Relaxed structures: K2NaTa3O9

In K2NaTa3O9, every K atom was replaced by Li, Rb, Ag or Cs. Each began in the structure of K2NaTa3O9, and the atoms and the lattice relaxed within its symmetry.

K2NaTa3O9 (P-3m1), relaxed in r2SCAN-L (VASP):
{"group": "P-3m1", "cell": {"a": 5.639, "c": 6.902}, "sites": [["K", "2d", "1/3", "2/3", 0.1669], ["Na", "1b", 0, 0, 0.5], ["O", "3f", 0, 0.5, 0.5], ["O", "6i", 0.1659, 0.3317, 0.8314], ["Ta", "1a", 0, 0, 0], ["Ta", "2d", "1/3", "2/3", 0.6658]]}

Li2NaTa3O9 (P-3m1), unstable to distortion according to a learned potential, relaxed in r2SCAN (our DFT code):
{"group": "P-3m1", "cell": {"a": 5.541, "c": 6.919}, "sites": [["Li", "2d", "1/3", "2/3", 0.2856], ["Na", "1b", 0, 0, 0.5], ["O", "3f", 0, 0.5, 0.5], ["O", "6i", 0.1641, 0.3283, 0.8299], ["Ta", "1a", 0, 0, 0], ["Ta", "2d", "1/3", "2/3", 0.6812]]}

Li2NaTa3O9 (P-3m1), unstable to distortion according to a learned potential, relaxed in r2SCAN+D3(BJ)-ATM (our DFT code):
{"group": "P-3m1", "cell": {"a": 5.533, "c": 6.908}, "sites": [["Li", "2d", "1/3", "2/3", 0.2847], ["Na", "1b", 0, 0, 0.5], ["O", "3f", 0, 0.5, 0.5], ["O", "6i", 0.1641, 0.3282, 0.8299], ["Ta", "1a", 0, 0, 0], ["Ta", "2d", "1/3", "2/3", 0.681]]}

Rb2NaTa3O9 (P-3m1), relaxed in r2SCAN+D3(BJ)-ATM (our DFT code):
{"group": "P-3m1", "cell": {"a": 5.657, "c": 6.915}, "sites": [["Na", "1b", 0, 0, 0.5], ["O", "3f", 0, 0.5, 0.5], ["O", "6i", 0.1651, 0.3302, 0.8295], ["Rb", "2d", "1/3", "2/3", 0.1656], ["Ta", "1a", 0, 0, 0], ["Ta", "2d", "1/3", "2/3", 0.6648]]}

Rb2NaTa3O9 (P-3m1), relaxed in r2SCAN-L (VASP):
{"group": "P-3m1", "cell": {"a": 5.682, "c": 6.944}, "sites": [["Na", "1b", 0, 0, 0.5], ["O", "3f", 0, 0.5, 0.5], ["O", "6i", 0.1651, 0.3302, 0.8295], ["Rb", "2d", "1/3", "2/3", 0.1658], ["Ta", "1a", 0, 0, 0], ["Ta", "2d", "1/3", "2/3", 0.6649]]}

Ag2NaTa3O9 (P-3m1), unstable to distortion according to a learned potential, relaxed in PBEsol (our DFT code):
{"group": "P-3m1", "cell": {"a": 5.585, "c": 6.84}, "sites": [["Ag", "2d", "1/3", "2/3", 0.1644], ["Na", "1b", 0, 0, 0.5], ["O", "3f", 0, 0.5, 0.5], ["O", "6i", 0.1656, 0.3313, 0.8313], ["Ta", "1a", 0, 0, 0], ["Ta", "2d", "1/3", "2/3", 0.6665]]}

Ag2NaTa3O9 (P-3m1), unstable to distortion according to a learned potential, relaxed in r2SCAN+D3(BJ)-ATM (our DFT code):
{"group": "P-3m1", "cell": {"a": 5.582, "c": 6.836}, "sites": [["Ag", "2d", "1/3", "2/3", 0.1656], ["Na", "1b", 0, 0, 0.5], ["O", "3f", 0, 0.5, 0.5], ["O", "6i", 0.1656, 0.3313, 0.8312], ["Ta", "1a", 0, 0, 0], ["Ta", "2d", "1/3", "2/3", 0.6664]]}

Ag2NaTa3O9 (P-3m1), unstable to distortion according to a learned potential, relaxed in r2SCAN-L (VASP):
{"group": "P-3m1", "cell": {"a": 5.609, "c": 6.871}, "sites": [["Ag", "2d", "1/3", "2/3", 0.1655], ["Na", "1b", 0, 0, 0.5], ["O", "3f", 0, 0.5, 0.5], ["O", "6i", 0.1655, 0.331, 0.8309], ["Ta", "1a", 0, 0, 0], ["Ta", "2d", "1/3", "2/3", 0.6664]]}

Cs2NaTa3O9 (P-3m1), unstable to distortion according to a learned potential, relaxed in r2SCAN (our DFT code):
{"group": "P-3m1", "cell": {"a": 5.747, "c": 7.002}, "sites": [["Cs", "2d", "1/3", "2/3", 0.163], ["Na", "1b", 0, 0, 0.5], ["O", "3f", 0, 0.5, 0.5], ["O", "6i", 0.1635, 0.327, 0.8257], ["Ta", "1a", 0, 0, 0], ["Ta", "2d", "1/3", "2/3", 0.6628]]}

Cs2NaTa3O9 (P-3m1), unstable to distortion according to a learned potential, relaxed in r2SCAN+D3(BJ)-ATM (our DFT code):
{"group": "P-3m1", "cell": {"a": 5.738, "c": 6.99}, "sites": [["Cs", "2d", "1/3", "2/3", 0.163], ["Na", "1b", 0, 0, 0.5], ["O", "3f", 0, 0.5, 0.5], ["O", "6i", 0.1635, 0.3269, 0.8256], ["Ta", "1a", 0, 0, 0], ["Ta", "2d", "1/3", "2/3", 0.6628]]}

Cs2NaTa3O9 (P-3m1), unstable to distortion according to a learned potential, relaxed in r2SCAN-L (VASP):
{"group": "P-3m1", "cell": {"a": 5.763, "c": 7.02}, "sites": [["Cs", "2d", "1/3", "2/3", 0.1632], ["Na", "1b", 0, 0, 0.5], ["O", "3f", 0, 0.5, 0.5], ["O", "6i", 0.1635, 0.327, 0.8257], ["Ta", "1a", 0, 0, 0], ["Ta", "2d", "1/3", "2/3", 0.6629]]}

Rb2NaTa3O9 (P-3m1), held on the lattice of K2NaTa3O9, relaxed in r2SCAN (our DFT code):
{"group": "P-3m1", "cell": {"a": 5.623, "c": 6.882}, "sites": [["Na", "1b", 0, 0, 0.5], ["O", "3f", 0, 0.5, 0.5], ["O", "6i", 0.165, 0.33, 0.8294], ["Rb", "2d", "1/3", "2/3", 0.1656], ["Ta", "1a", 0, 0, 0], ["Ta", "2d", "1/3", "2/3", 0.6648]]}

Rb2NaTa3O9 (P-3m1), held on the lattice of K2NaTa3O9, relaxed in r2SCAN+D3(BJ)-ATM (our DFT code):
{"group": "P-3m1", "cell": {"a": 5.614, "c": 6.871}, "sites": [["Na", "1b", 0, 0, 0.5], ["O", "3f", 0, 0.5, 0.5], ["O", "6i", 0.165, 0.33, 0.8293], ["Rb", "2d", "1/3", "2/3", 0.1655], ["Ta", "1a", 0, 0, 0], ["Ta", "2d", "1/3", "2/3", 0.6648]]}

Rb2NaTa3O9 (P-3m1), held on the lattice of K2NaTa3O9, relaxed in r2SCAN-L (VASP):
{"group": "P-3m1", "cell": {"a": 5.639, "c": 6.902}, "sites": [["Na", "1b", 0, 0, 0.5], ["O", "3f", 0, 0.5, 0.5], ["O", "6i", 0.165, 0.33, 0.8293], ["Rb", "2d", "1/3", "2/3", 0.1657], ["Ta", "1a", 0, 0, 0], ["Ta", "2d", "1/3", "2/3", 0.6649]]}
